Relaxed structures: PdAu

One point defect at a time was put into strained PdAu: Pd vacancy; Au vacancy; O interstitial. The perfect cell has 32 atoms. Its lattice was held, and the atoms relaxed.

PdAu (R-3m), under +1% of biaxial strain in the (0001) plane ({111} on the underlying cubic axes), relaxed in PBEsol (VASP):
{"group": "R-3m", "cell": {"a": 2.846, "c": 13.585}, "sites": [["Au", "3a", 0, 0, 0], ["Pd", "3b", 0, 0, 0.5]]}

A neutral Pd vacancy in PdAu (R-3m), under +1% of biaxial strain in the (0001) plane ({111} on the underlying cubic axes), 32-atom cell, relaxed in PBEsol (VASP):
{"group": "R-3m", "cell": {"a": 11.383, "c": 13.585}, "sites": [["Au", "3a", 0, 0, 0], ["Au", "9e", 0, 0.5, 0], ["Au", "18f", 0, 0.2503, 0], ["Au", "18h", 0.0821, 0.1641, 0.6634], ["Pd", "9d", 0, 0.5, 0.5], ["Pd", "18g", 0, 0.2499, 0.5], ["Pd", "18h", 0.0832, 0.1665, 0.1675]]}

A neutral Au vacancy in PdAu (R-3m), under +1% of biaxial strain in the (0001) plane ({111} on the underlying cubic axes), 32-atom cell, relaxed in PBEsol (VASP):
{"group": "R-3m", "cell": {"a": 11.383, "c": 13.585}, "sites": [["Au", "9e", 0, 0.5, 0], ["Au", "18f", 0, 0.244, 0], ["Au", "18h", 0.084, 0.1681, 0.6664], ["Pd", "3b", 0, 0, 0.5], ["Pd", "9d", 0, 0.5, 0.5], ["Pd", "18g", 0, 0.2518, 0.5], ["Pd", "18h", 0.0817, 0.1634, 0.1656]]}

A neutral O interstitial in PdAu (R-3m), under +1% of biaxial strain in the (0001) plane ({111} on the underlying cubic axes), 32-atom cell, relaxed in PBEsol (VASP):
{"group": "R3m", "cell": {"a": 11.383, "c": 13.585}, "sites": [["Au", "3a", 0, 0, 0.0117], ["Au", "9b", 0.004, 0.502, 0.9936], ["Au", "9b", 0.0837, 0.1674, 0.6631], ["Au", "9b", 0.1667, 0.0833, 0.329], ["Au", "18c", 0.0823, 0.4156, 0.6644], ["O", "3a", 0, 0, 0.8529], ["Pd", "3a", 0, 0, 0.4966], ["Pd", "9b", 0.0012, 0.5006, 0.4969], ["Pd", "9b", 0.0843, 0.1687, 0.1653], ["Pd", "9b", 0.1947, 0.0974, 0.8277], ["Pd", "18c", 0.0891, 0.4189, 0.1626]]}
